Hf3Sc2Zn (P4/mmm)

This crystal was derived from Zr3Ti2Zn (P4/mmm) by replacing Ti by Sc, then replacing Zr by Hf.

Structure relaxed by r2SCAN in a DFT program. Relaxed separately: the hybrid HSE06, PBEsol and r2SCAN+SOC.

Computing times, on virtual CPUs of a shared AMD EPYC server
Method | k-points | One run
r2SCAN | 12×12×3 | 40 s on 1 CPU
PBEsol | 12×12×3 | 32 s on 1 CPU
r2SCAN+SOC | 12×12×3 | 64 s on 2 CPUs
HSE06 | 10×10×3 | 46 s on 6 CPUs
One run is the wall time to compute the 6-atom cell from scratch, at fixed geometry with those k-points, plus any analysis of its bands, orbitals and charges, which differs between methods.

HSE06 tends to make a metal's bands too wide and its moments too large, so a GGA is often nearer to measurement. The density of states is a broadened average over interpolated bands, and can be 20% or more from the value at the Fermi level itself.

The crystal is tetragonal (P4/mmm). Its primitive cell in extended XYZ format, in Å:
6
Lattice="3.1565 0 0 0 3.1565 0 0 0 12.8775" pbc="T T T"
Sc 1.578 1.578 2.339
Sc 1.578 1.578 10.539
Zn 1.578 1.578 6.439
Hf 0 0 0
Hf 0 0 4.603
Hf 0 0 8.274

At 0 K, r2SCAN finds no imaginary vibration at the zone centre.

Property | r2SCAN | HSE06 | PBEsol | r2SCAN+SOC
Formation energy (eV/atom) | −0.008 | 0.015 | −0.023 | −0.014
Volume per atom (Å³) | 21.38 | 21.82 | 20.52 | 21.32
Bulk modulus (GPa) | n/a | 87 | 90 | n/a
Density of states at E_F (states/eV per atom) | 1.10 | 0.87 | 1.11 | 1.00
Shear modulus (GPa) | n/a | 41 | 42 | n/a
Debye temperature from elasticity (K) | n/a | 258 | 257 | n/a
Highest phonon at Γ (cm⁻¹) | 186 | 181 | 187 | n/a

It has no band gap in r2SCAN, and the states at the Fermi level are mainly Hf d and Sc d. It has none in HSE06 either.